Relaxed structures: ZrTiNbN3

Biaxial strain was applied to ZrTiNbN3 in the (001) plane. Positive strain is tensile. Indices refer to the conventional cell of the ordered crystal (Imm2). The atoms and the rest of the lattice relaxed, so that the only stress is the imposed one.

ZrTiNbN3 (Imm2), -0.8% biaxial strain in the (001) plane, relaxed in PBE (VASP):
{"group": "Imm2", "cell": {"a": 3.096, "b": 4.397, "c": 9.495}, "sites": [["N", "2b", 0, 0.5, 0.0077], ["N", "2b", 0, 0.5, 0.3254], ["N", "2b", 0, 0.5, 0.6664], ["Nb", "2a", 0, 0, 0.3302], ["Ti", "2a", 0, 0, 0.6727], ["Zr", "2a", 0, 0, 0.9977]]}

ZrTiNbN3 (Imm2), +0.8% biaxial strain in the (001) plane, relaxed in PBE (VASP):
{"group": "Imm2", "cell": {"a": 3.146, "b": 4.468, "c": 9.373}, "sites": [["N", "2b", 0, 0.5, 0.0069], ["N", "2b", 0, 0.5, 0.3254], ["N", "2b", 0, 0.5, 0.6673], ["Nb", "2a", 0, 0, 0.3311], ["Ti", "2a", 0, 0, 0.6709], ["Zr", "2a", 0, 0, 0.9984]]}

ZrTiNbN3 (Imm2), +1.6% biaxial strain in the (001) plane, relaxed in PBE (VASP):
{"group": "Imm2", "cell": {"a": 3.171, "b": 4.503, "c": 9.315}, "sites": [["N", "2b", 0, 0.5, 0.0067], ["N", "2b", 0, 0.5, 0.3253], ["N", "2b", 0, 0.5, 0.6678], ["Nb", "2a", 0, 0, 0.3318], ["Ti", "2a", 0, 0, 0.6697], ["Zr", "2a", 0, 0, 0.9986]]}

ZrTiNbN3 (Imm2), +1.6% biaxial strain in the (001) plane, other dimensions held, relaxed in PBE (VASP):
{"group": "Imm2", "cell": {"a": 3.171, "b": 4.503, "c": 9.435}, "sites": [["N", "2b", 0, 0.5, 0.0064], ["N", "2b", 0, 0.5, 0.3259], ["N", "2b", 0, 0.5, 0.6671], ["Nb", "2a", 0, 0, 0.3307], ["Ti", "2a", 0, 0, 0.6713], ["Zr", "2a", 0, 0, 0.9985]]}
